Relaxed structures: ZnSiO3

One point defect at a time was put into ZnSiO3: O vacancy (site 3 of 4); Zn-on-Si antisite (site 2 of 2); Zn vacancy. The perfect cell has 30 atoms. Its lattice was held, and the atoms relaxed.

A neutral O vacancy (site 3 of 4) in ZnSiO3 (Imm2), 30-atom cell, relaxed in PBEsol (GPAW):
{"group": "Imm2", "cell": {"a": 8.276, "b": 10.855, "c": 5.881}, "sites": [["O", "2b", 0, 0.5, 0.0424], ["O", "4c", 0.1652, 0, 0.1444], ["O", "4c", 0.1693, 0, 0.5379], ["O", "4d", 0, 0.1086, 0.8426], ["O", "4d", 0, 0.1673, 0.3379], ["O", "8e", 0.1645, 0.3331, 0.8347], ["O", "8e", 0.1658, 0.3912, 0.3512], ["Si", "2a", 0, 0, 0.3436], ["Si", "2b", 0, 0.5, 0.3533], ["Si", "4c", 0.1614, 0.5, 0.8376], ["Si", "4c", 0.1662, 0, 0.8412], ["Zn", "4d", 0, 0.2563, 0.6298], ["Zn", "8e", 0.166, 0.2446, 0.1323]]}

A neutral Zn-on-Si antisite (site 2 of 2) in ZnSiO3 (Imm2), 30-atom cell, spin-polarized, relaxed in PBEsol (GPAW):
{"group": "Imm2", "cell": {"a": 8.276, "b": 10.855, "c": 5.881}, "sites": [["O", "2a", 0, 0, 0.0298], ["O", "2a", 0, 0, 0.6571], ["O", "4c", 0.1644, 0.5, 0.1488], ["O", "4c", 0.1652, 0.5, 0.5374], ["O", "4d", 0, 0.3303, 0.336], ["O", "4d", 0, 0.3914, 0.8443], ["O", "8e", 0.1648, 0.1663, 0.8385], ["O", "8e", 0.191, 0.1182, 0.3506], ["Si", "2b", 0, 0.5, 0.3435], ["Si", "4c", 0.1634, 0.5, 0.8416], ["Si", "4c", 0.1675, 0, 0.8446], ["Zn", "2a", 0, 0, 0.343], ["Zn", "4d", 0, 0.2436, 0.6308], ["Zn", "8e", 0.1708, 0.2597, 0.1258]]}

A neutral Zn vacancy in ZnSiO3 (Imm2), 30-atom cell, spin-polarized, relaxed in PBEsol (GPAW):
29
Lattice="0 0 -5.8807 -4.1382 -5.4274 -2.9404 -4.1382 5.4274 -2.9404" pbc="T T T"
Si -5.502 1.616 -9.764
O -5.525 -2.024 -9.666
O -6.887 0.44 -9.719
O -4.138 -3.855 -8.582
Zn -5.485 -1.021 -8.025
O -5.545 1.708 -7.974
O -4.138 -0.108 -6.985
O -4.138 3.466 -6.856
Si -4.138 -3.783 -6.795
O -5.532 -2.643 -6.819
O -2.744 -2.643 -6.819
O -6.88 -0.191 -6.839
O -1.397 -0.191 -6.839
Si -6.902 1.63 -6.793
Si -4.138 1.639 -6.84
Si -1.375 1.63 -6.793
O -5.497 1.584 -5.666
O -2.779 1.584 -5.666
Zn -6.702 -1.159 -5.094
Zn -1.574 -1.159 -5.094
Zn -4.138 4.411 -5.114
O -4.138 -3.798 -5.011
Si -2.774 1.616 -3.883
O -4.138 2.817 -3.895
O -2.751 -2.024 -3.785
O -1.39 0.44 -3.838
O -4.138 0.481 -3.811
Zn -2.791 -1.021 -2.145
O -2.731 1.708 -2.093
